Relaxed structures: Ta4C3N

Shear strain was applied to Ta4C3N between [100] and [010]. The strain is the decrease of the right angle between them, in hundredths of a radian. Indices refer to the conventional cell of the ordered crystal (Fmm2). On the hexagonal axes of the simpler crystal in which N and C aren't told apart, [010] is of the type <11-20> and [100] is of the type <0001>. Only the atoms relaxed in the strained cells.

Ta4C3N (Fmm2), +1.12% shear strain between [100] and [010], relaxed in PBEsol (Quantum ESPRESSO):
{"group": "C2", "cell": {"a": 5.711, "b": 10.381, "c": 4.118, "beta": 133.25}, "sites": [["C", "2b", 0, 0.9161, 0.5], ["C", "4c", 0.2462, 0.666, 0.9931], ["N", "2b", 0, 0.4188, 0.5], ["Ta", "2a", 0, 0.0007, 0], ["Ta", "2a", 0, 0.5005, 0], ["Ta", "4c", 0.2497, 0.7493, 0.5006]]}

Ta4C3N (Fmm2), +2.25% shear strain between [100] and [010], relaxed in PBEsol (Quantum ESPRESSO):
{"group": "C2", "cell": {"a": 5.711, "b": 10.381, "c": 4.095, "beta": 132.91}, "sites": [["C", "2b", 0, 0.9161, 0.5], ["C", "4c", 0.2459, 0.666, 0.9931], ["N", "2b", 0, 0.4187, 0.5], ["Ta", "2a", 0, 0.0008, 0], ["Ta", "2a", 0, 0.5004, 0], ["Ta", "4c", 0.2499, 0.2494, 0.4987]]}

Ta4C3N (Fmm2), +3.38% shear strain between [100] and [010], relaxed in PBEsol (Quantum ESPRESSO):
{"group": "C2", "cell": {"a": 5.712, "b": 10.381, "c": 4.072, "beta": 132.57}, "sites": [["C", "2b", 0, 0.916, 0.5], ["C", "4c", 0.2457, 0.6659, 0.9931], ["N", "2b", 0, 0.4186, 0.5], ["Ta", "2a", 0, 0.001, 0], ["Ta", "2a", 0, 0.5004, 0], ["Ta", "4c", 0.2497, 0.2495, 0.4981]]}
